Orthorhombic Sr2Ca4SnGeO2 from first principles

Sr2Ca4SnGeO2 was modelled from Sr3SnO (Pm-3m) by making a 1 + 1 superlattice of Sn and Ge (110) planes, then replacing 66.7% of the Sr by Ca in an ordered pattern.

Method
The geometry is from PBEsol (our DFT code, 420 eV cutoff) under symmetry constraints. Values from the machine-learned potential SevenNet-0 follow a separate relaxation.

Computing times, on virtual CPUs of a shared Intel Xeon (Granite Rapids) server
Method | k-points | One run
PBEsol (our DFT code) | 5×4×4 | 17 s on 1 CPU
r2SCAN (VASP) | 5×4×4 | not given
HSEsol (VASP) | 3×2×2 | not given
SevenNet-0 | n/a | under 1 s on 1 CPU
One run is the wall time to compute the 10-atom cell from scratch, at fixed geometry with those k-points, plus any analysis of its bands, orbitals and charges, which differs between methods.

Structure
Orthorhombic, Cmmm (No. 65), with a = 9.549 Å, b = 9.935 Å, c = 4.779 Å
O 4f (1/4, 1/4, 1/2)
Ca 4j (0, 0.257, 1/2), 4e (1/4, 1/4, 0)
Sr 4h (0.237, 0, 1/2)
Ge 2a (0, 0, 0)
Sn 2b (0, 1/2, 0)

Properties
Property | PBEsol | SevenNet-0
Formation energy (eV/atom) | −1.597 | −1.577
Volume per atom (Å³) | 22.67 | 23.76
Bulk modulus (GPa) | 57 | 50

It has no band gap in PBEsol.

Stability
At 0 K, PBEsol finds no imaginary vibration at the zone centre, though SevenNet-0 finds a vibration that is very soft or unstable. Its PBEsol energy of mixing from Sr6SnGeO2 and Ca6SnGeO2 in the P4/mmm structure is +21 meV/atom.